Relaxed structures: HfZrVS6

One point defect at a time was put into HfZrVS6: V vacancy; Zr vacancy; Hf interstitial. The perfect cell has 36 atoms. Its lattice was held, and the atoms relaxed.

A neutral V vacancy in HfZrVS6 (R3), 36-atom cell, spin-polarized, relaxed in r2SCAN+D3(BJ):
35
Lattice="6.133 -3.5409 5.765 0 7.0818 5.765 -6.133 -3.5409 5.765" pbc="T T T"
S 1.079 -1.865 4.298
S -2.107 -0.033 4.275
S 1.031 1.881 4.32
Hf 3.024 -1.787 5.715
Zr 2.995 1.789 5.735
Zr 6.033 -3.544 5.807
Hf -2.998 -1.703 5.784
Zr -2.969 1.675 5.771
Zr -0.012 -3.447 5.87
Hf -0.019 3.479 5.878
S 5.208 -1.608 7.13
S -4.008 -3.672 7.2
S 2.172 -3.662 7.174
S -4.23 -0.018 7.151
S 2.188 -0.025 7.209
S 2.136 3.684 7.189
S -1.135 5.326 7.214
S -1.082 -1.811 7.284
S -1.047 1.829 7.28
S -1.905 -3.55 10.027
S 0.98 -5.219 10.101
S 0.962 -1.861 10.088
S -2.059 0.141 10.087
S 4.047 0.139 10.142
S 1.183 1.747 10.108
S -4.963 1.772 10.125
S -2.105 3.425 10.138
S 4.074 3.415 10.087
V -0.036 -3.538 11.269
Hf -0.089 0.001 11.522
V 2.909 1.63 11.523
V -3.209 1.909 11.508
S -0.882 -1.899 12.883
S 2.089 0.137 12.957
S -1.123 1.718 12.955

A neutral V vacancy in HfZrVS6 (R3), 36-atom cell, spin-polarized, relaxed in rVV10:
35
Lattice="6.1881 -3.5727 5.7595 0 7.1455 5.7595 -6.1881 -3.5727 5.7595" pbc="T T T"
S 1.092 -1.877 4.27
S -2.111 -0.03 4.251
S 1.045 1.897 4.289
Hf 3.041 -1.792 5.74
Zr 6.079 -3.573 5.8
Zr -0.013 -3.482 5.845
Hf -3.024 -1.721 5.776
Zr -3.005 1.687 5.76
Zr 3.011 1.793 5.752
Hf -0.025 3.505 5.855
S -4.046 -3.701 7.214
S 2.184 -3.696 7.19
S 5.266 -1.63 7.155
S -4.243 -0.016 7.175
S 2.202 -0.019 7.242
S 2.149 3.724 7.202
S -1.134 5.371 7.228
S -1.071 -1.82 7.284
S -1.046 1.831 7.28
S -1.928 -3.575 10.001
S 0.99 -5.265 10.07
S 0.972 -1.877 10.057
S -2.081 0.129 10.059
S 4.081 0.138 10.103
S -5.01 1.797 10.081
S 1.194 1.754 10.07
S -2.119 3.456 10.1
S 4.108 3.463 10.057
V -0.048 -3.572 11.258
Hf -0.098 0.001 11.514
V 2.93 1.637 11.511
V -3.257 1.923 11.492
S -0.889 -1.913 12.902
S 2.113 0.134 12.971
S -1.119 1.74 12.969

A neutral Zr vacancy in HfZrVS6 (R3), 36-atom cell, spin-polarized, relaxed in r2SCAN+D3(BJ):
{"group": "R3", "cell": {"a": 12.266, "c": 17.295}, "sites": [["Hf", "3a", 0, 0, 0.6636], ["Hf", "9b", 0.0059, 0.4977, 0.6629], ["S", "9b", 0.0042, 0.1711, 0.581], ["S", "9b", 0.0053, 0.8331, 0.7473], ["S", "9b", 0.0128, 0.3353, 0.7481], ["S", "9b", 0.0146, 0.6755, 0.5845], ["S", "9b", 0.1566, 0.0043, 0.254], ["S", "9b", 0.1613, 0.1556, 0.4153], ["S", "9b", 0.1632, 0.6757, 0.7494], ["S", "9b", 0.17, 0.4884, 0.587], ["V", "3a", 0, 0, 0.3495], ["V", "9b", 0.1769, 0.8157, 0.6706], ["Zr", "9b", 0.1703, 0.3419, 0.3287]]}

A neutral Zr vacancy in HfZrVS6 (R3), 36-atom cell, spin-polarized, relaxed in rVV10:
{"group": "R3", "cell": {"a": 12.376, "c": 17.278}, "sites": [["Hf", "3a", 0, 0, 0.6638], ["Hf", "9b", 0.0058, 0.4971, 0.6625], ["S", "9b", 0.0027, 0.1699, 0.5792], ["S", "9b", 0.0041, 0.8326, 0.749], ["S", "9b", 0.0128, 0.3348, 0.7493], ["S", "9b", 0.0147, 0.6754, 0.5833], ["S", "9b", 0.1571, 0.0041, 0.2524], ["S", "9b", 0.1617, 0.1555, 0.4166], ["S", "9b", 0.1637, 0.675, 0.7511], ["S", "9b", 0.1714, 0.4897, 0.5857], ["V", "3a", 0, 0, 0.3504], ["V", "9b", 0.1775, 0.8146, 0.6711], ["Zr", "9b", 0.1709, 0.3423, 0.3284]]}

A neutral Hf interstitial in HfZrVS6 (R3), 36-atom cell, spin-polarized, relaxed in r2SCAN+D3(BJ):
{"group": "R3", "cell": {"a": 12.266, "c": 17.295}, "sites": [["Hf", "3a", 0, 0, 0.1449], ["Hf", "3a", 0, 0, 0.3338], ["Hf", "9b", 0.1631, 0.8237, 0.5038], ["S", "9b", 0.0004, 0.6599, 0.7517], ["S", "9b", 0.0017, 0.8388, 0.2458], ["S", "9b", 0.0051, 0.8422, 0.9171], ["S", "9b", 0.0083, 0.3366, 0.2478], ["S", "9b", 0.0091, 0.1801, 0.0784], ["S", "9b", 0.1578, 0.6735, 0.2554], ["S", "9b", 0.1632, 0.0006, 0.4216], ["S", "9b", 0.1645, 0.0084, 0.749], ["V", "3a", 0, 0, 0.8333], ["V", "9b", 0.0001, 0.4999, 0.8334], ["Zr", "3a", 0, 0, 0.5247], ["Zr", "9b", 0.0072, 0.4971, 0.4952]]}

A neutral Hf interstitial in HfZrVS6 (R3), 36-atom cell, spin-polarized, relaxed in rVV10:
{"group": "R3", "cell": {"a": 12.376, "c": 17.278}, "sites": [["Hf", "3a", 0, 0, 0.6437], ["Hf", "3a", 0, 0, 0.8337], ["Hf", "9b", 0.1618, 0.8226, 0.0047], ["S", "9b", 0.0001, 0.6596, 0.2506], ["S", "9b", 0.0032, 0.8382, 0.7459], ["S", "9b", 0.0058, 0.8433, 0.4181], ["S", "9b", 0.0081, 0.336, 0.7492], ["S", "9b", 0.0094, 0.1803, 0.5764], ["S", "9b", 0.1584, 0.6742, 0.7572], ["S", "9b", 0.164, 0.0087, 0.2481], ["S", "9b", 0.1654, 0.0021, 0.9212], ["V", "3a", 0, 0, 0.3335], ["V", "9b", 0, 0.4998, 0.3333], ["Zr", "3a", 0, 0, 0.0254], ["Zr", "9b", 0.0068, 0.4954, 0.9945]]}
